Relaxed structures: Ba3SrPt3

One point defect at a time was put into Ba3SrPt3: Sr vacancy; Ba vacancy; Sr interstitial. The perfect cell has 28 atoms. Its lattice was held, and the atoms relaxed.

Ba3SrPt3 (R-3), relaxed in PBEsol:
{"group": "R-3", "cell": {"a": 9.329, "c": 18.043}, "sites": [["Ba", "18f", 0.0195, 0.2824, 0.0997], ["Pt", "18f", 0.0049, 0.3914, 0.9398], ["Sr", "6c", 0, 0, 0.3281]]}

A neutral Sr vacancy in Ba3SrPt3 (R-3), 28-atom cell, relaxed in r2SCAN:
{"group": "R3", "cell": {"a": 9.464, "c": 36.848}, "sites": [["Ba", "9b", 0.0104, 0.3007, 0.5466], ["Ba", "9b", 0.0147, 0.7199, 0.9512], ["Ba", "9b", 0.0531, 0.7161, 0.4526], ["Ba", "9b", 0.0667, 0.3986, 0.7147], ["Pt", "9b", 0.0018, 0.2879, 0.1308], ["Pt", "9b", 0.0415, 0.6885, 0.8679], ["Pt", "9b", 0.0496, 0.3376, 0.3026], ["Pt", "9b", 0.0592, 0.7255, 0.3649], ["Sr", "3a", 0, 0, 0.1666], ["Sr", "3a", 0, 0, 0.3371], ["Sr", "3a", 0, 0, 0.6667]]}

A neutral Sr vacancy in Ba3SrPt3 (R-3), 28-atom cell, relaxed in PBEsol:
{"group": "R3", "cell": {"a": 9.329, "c": 36.085}, "sites": [["Ba", "9b", 0.0018, 0.2663, 0.9516], ["Ba", "9b", 0.0024, 0.615, 0.8811], ["Ba", "9b", 0.0462, 0.3702, 0.1197], ["Ba", "9b", 0.0564, 0.6821, 0.7159], ["Pt", "9b", 0.0006, 0.6074, 0.969], ["Pt", "9b", 0.0019, 0.2875, 0.8684], ["Pt", "9b", 0.0038, 0.3842, 0.0303], ["Pt", "9b", 0.0177, 0.6405, 0.4663], ["Sr", "3a", 0, 0, 0.3335], ["Sr", "3a", 0, 0, 0.6631], ["Sr", "3a", 0, 0, 0.8325]]}

A neutral Ba vacancy in Ba3SrPt3 (R-3), 28-atom cell, relaxed in r2SCAN:
27
Lattice="4.7321 8.1962 0 4.7321 -8.1962 0 0 -5.4641 -12.2828" pbc="T T T"
Sr 4.721 -2.665 -12.152
Pt 5.83 -5.39 -11.205
Pt 6.576 -0.449 -11.228
Pt 1.841 -2.352 -11.138
Ba 8.279 -3.167 -10.474
Ba 3.336 0.533 -10.536
Ba 2.579 -5.623 -10.408
Ba 5.925 -5.196 -8.026
Ba 6.304 -0.584 -7.971
Ba 2.061 -2.693 -7.934
Pt 3.017 0.284 -7.506
Pt 8.355 -2.985 -7.252
Pt 2.855 -5.911 -7.214
Sr 4.5 2.337 -5.852
Sr 5.109 -8.209 -5.818
Pt 0.71 -2.962 -5.109
Pt 6.963 0.556 -5.095
Pt 6.251 -5.546 -4.923
Ba 7.167 -2.678 -4.352
Ba 3.272 -4.739 -4.34
Ba 1.258 -2.219 -1.969
Ba 6.717 0.275 -1.953
Ba 6.26 -6.003 -1.867
Pt 7.625 -3.082 -1.21
Pt 2.912 -4.905 -1.124
Pt 3.709 0.016 -0.926
Sr 4.787 -2.724 -0.07

A neutral Ba vacancy in Ba3SrPt3 (R-3), 28-atom cell, relaxed in PBEsol:
27
Lattice="4.6643 8.0787 0 4.6643 -8.0787 0 0 -5.3858 -12.0285" pbc="T T T"
Sr 4.665 -2.631 -11.913
Pt 5.76 -5.313 -10.985
Pt 6.481 -0.432 -11.005
Pt 1.828 -2.301 -10.94
Ba 3.307 0.543 -10.308
Ba 2.524 -5.533 -10.192
Ba 8.178 -3.127 -10.249
Ba 5.83 -5.111 -7.876
Ba 2.05 -2.645 -7.777
Ba 6.195 -0.584 -7.808
Pt 2.969 0.288 -7.334
Pt 2.813 -5.812 -7.058
Pt 8.221 -2.941 -7.093
Sr 5.013 -8.1 -5.721
Sr 4.438 2.308 -5.709
Pt 0.706 -2.927 -5.001
Pt 6.854 0.535 -4.986
Pt 6.154 -5.466 -4.854
Ba 3.233 -4.659 -4.24
Ba 7.042 -2.645 -4.248
Ba 1.232 -2.18 -1.928
Ba 6.655 0.26 -1.906
Ba 6.158 -5.935 -1.842
Pt 7.514 -3.068 -1.155
Pt 2.882 -4.846 -1.091
Pt 3.653 0.014 -0.91
Sr 4.717 -2.681 -0.056

A neutral Sr interstitial in Ba3SrPt3 (R-3), 28-atom cell, relaxed in r2SCAN:
{"group": "R-3", "cell": {"a": 9.464, "c": 36.848}, "sites": [["Ba", "18f", 0.0111, 0.7472, 0.2029], ["Ba", "18f", 0.0236, 0.7362, 0.7005], ["Pt", "18f", 0.0024, 0.3915, 0.7192], ["Pt", "18f", 0.0192, 0.4189, 0.2167], ["Sr", "3b", 0, 0, 0.5], ["Sr", "6c", 0, 0, 0.0891], ["Sr", "6c", 0, 0, 0.4034]]}

A neutral Sr interstitial in Ba3SrPt3 (R-3), 28-atom cell, relaxed in PBEsol:
{"group": "R-3", "cell": {"a": 9.329, "c": 36.085}, "sites": [["Ba", "18f", 0.0112, 0.2623, 0.7026], ["Ba", "18f", 0.0232, 0.2861, 0.2005], ["Pt", "18f", 0.0024, 0.6119, 0.2194], ["Pt", "18f", 0.0189, 0.6, 0.717], ["Sr", "3a", 0, 0, 0], ["Sr", "6c", 0, 0, 0.0972], ["Sr", "6c", 0, 0, 0.4108]]}
